Relaxed structures: NbMoSe4

One point defect at a time was put into NbMoSe4: Se vacancy (next to 3 Mo); Mo vacancy. The perfect cell has 24 atoms. Its lattice was held, and the atoms relaxed.

A neutral Mo vacancy in NbMoSe4 (P-6m2), 24-atom cell, relaxed in rev-vdW-DF2 (VASP):
{"group": "P-6m2", "cell": {"a": 6.752, "c": 12.881}, "sites": [["Mo", "3j", 0.004, 0.502, 0], ["Nb", "1f", "2/3", "1/3", 0.5], ["Nb", "3k", 0.1686, 0.3371, 0.5], ["Se", "2g", 0, 0, 0.3689], ["Se", "2i", "2/3", "1/3", 0.1273], ["Se", "6n", 0.1679, 0.3358, 0.1263], ["Se", "6n", 0.5003, 0.0007, 0.3665]]}
